Relaxed structures: RbNa2NiO2

Films of RbNa2NiO2 with (100) faces were cut to different thicknesses. Each has the bulk's composition, and bare surfaces. The in-plane lattice was held at the bulk's, and all atoms relaxed.

RbNa2NiO2 (I4/mmm), spin-polarized, relaxed in r2SCAN:
{"group": "I4/mmm", "cell": {"a": 4.616, "c": 9.444}, "sites": [["Na", "4d", 0, 0.5, 0.25], ["Ni", "2b", 0, 0, 0.5], ["O", "4e", 0, 0, 0.314], ["Rb", "2a", 0, 0, 0]]}

RbNa2NiO2 (I4/mmm), spin-polarized, relaxed in PBEsol:
{"group": "I4/mmm", "cell": {"a": 4.628, "c": 9.356}, "sites": [["Na", "4d", 0, 0.5, 0.25], ["Ni", "2b", 0, 0, 0.5], ["O", "4e", 0, 0, 0.3129], ["Rb", "2a", 0, 0, 0]]}

The (100) surface of RbNa2NiO2 (I4/mmm), 4.6 Å film, spin-polarized, relaxed in r2SCAN:
12
Lattice="4.6171 0 0 0 9.4425 0 0 0 15.3143" pbc="T T F"
Rb 2.309 4.721 5.986
O 2.309 1.764 6.563
O 2.309 7.678 6.563
Ni 2.309 0 6.677
Na 0 1.898 6.689
Na 0 7.545 6.689
Na 2.309 2.824 8.625
Ni 0 4.721 8.637
Na 2.309 6.619 8.625
O 0 2.957 8.752
O 0 6.485 8.752
Rb 0 0 9.328

The (100) surface of RbNa2NiO2 (I4/mmm), 4.6 Å film, spin-polarized, relaxed in PBEsol:
12
Lattice="4.6285 0 0 0 9.3561 0 0 0 15.3143" pbc="T T F"
Rb 2.314 4.678 6.017
O 2.314 1.749 6.586
O 2.314 7.607 6.586
Ni 2.314 0 6.695
Na 0 1.895 6.653
Na 0 7.461 6.653
Ni 0 4.678 8.619
Na 2.314 2.783 8.661
O 0 2.929 8.729
O 0 6.427 8.729
Na 2.314 6.573 8.661
Rb 0 0 9.297

The (100) surface of RbNa2NiO2 (I4/mmm), 6.9 Å film, spin-polarized, relaxed in r2SCAN:
18
Lattice="4.6171 0 0 0 9.4425 0 0 0 17.6285" pbc="T T F"
Rb 2.309 4.721 6.378
Ni 2.309 0 6.464
O 2.309 1.776 6.564
Na 0 1.975 6.555
Na 0 7.468 6.555
O 2.309 7.667 6.564
Rb 0 0 8.814
Na 2.309 2.431 8.814
O 0 2.964 8.814
Ni 0 4.721 8.814
O 0 6.478 8.814
Na 2.309 7.012 8.814
O 2.309 1.776 11.064
Na 0 1.975 11.073
Na 0 7.468 11.073
O 2.309 7.667 11.064
Ni 2.309 0 11.165
Rb 2.309 4.721 11.25

The (100) surface of RbNa2NiO2 (I4/mmm), 6.9 Å film, spin-polarized, relaxed in PBEsol:
18
Lattice="4.6285 0 0 0 9.3561 0 0 0 17.6285" pbc="T T F"
Rb 2.314 4.678 6.416
Ni 2.314 0 6.494
O 2.314 1.753 6.547
Na 0 1.992 6.545
Na 0 7.365 6.545
O 2.314 7.603 6.547
Rb 0 0 8.814
Na 2.314 2.389 8.814
O 0 2.914 8.814
Ni 0 4.678 8.814
O 0 6.442 8.814
Na 2.314 6.967 8.814
Ni 2.314 0 11.135
O 2.314 1.753 11.081
Na 0 1.992 11.084
Na 0 7.365 11.084
O 2.314 7.603 11.081
Rb 2.314 4.678 11.212

The (100) surface of RbNa2NiO2 (I4/mmm), 9.3 Å film, spin-polarized, relaxed in r2SCAN:
24
Lattice="4.6171 0 0 0 9.4425 0 0 0 19.9428" pbc="T T F"
Rb 2.309 4.721 6.193
Ni 2.309 0 6.538
O 2.309 1.773 6.551
Na 0 1.936 6.617
Na 0 7.506 6.617
O 2.309 7.67 6.551
Ni 0 4.721 8.632
Na 2.309 2.395 8.763
O 0 2.972 8.827
O 0 6.471 8.827
Na 2.309 7.048 8.763
Rb 0 0 9.088
Rb 2.309 4.721 10.855
O 2.309 1.75 11.116
O 2.309 7.693 11.116
Na 0 2.327 11.18
Na 0 7.116 11.18
Ni 2.309 0 11.311
Na 2.309 2.785 13.326
Na 2.309 6.658 13.326
O 0 2.948 13.392
Ni 0 4.721 13.404
O 0 6.494 13.392
Rb 0 0 13.749

The (100) surface of RbNa2NiO2 (I4/mmm), 9.3 Å film, spin-polarized, relaxed in PBEsol:
24
Lattice="4.6285 0 0 0 9.3561 0 0 0 19.9428" pbc="T T F"
Rb 2.314 4.678 6.3
Ni 2.314 0 6.545
O 2.314 1.747 6.537
O 2.314 7.609 6.537
Na 0 1.949 6.596
Na 0 7.407 6.596
Ni 0 4.678 8.661
Na 2.314 2.338 8.78
O 0 2.92 8.789
O 0 6.436 8.789
Na 2.314 7.019 8.78
Rb 0 0 9.073
Rb 2.314 4.678 10.87
O 2.314 1.758 11.154
Na 0 2.34 11.163
Na 0 7.016 11.163
O 2.314 7.598 11.154
Ni 2.314 0 11.282
Na 2.314 2.729 13.346
Na 2.314 6.627 13.346
O 0 2.931 13.406
Ni 0 4.678 13.398
O 0 6.426 13.406
Rb 0 0 13.643
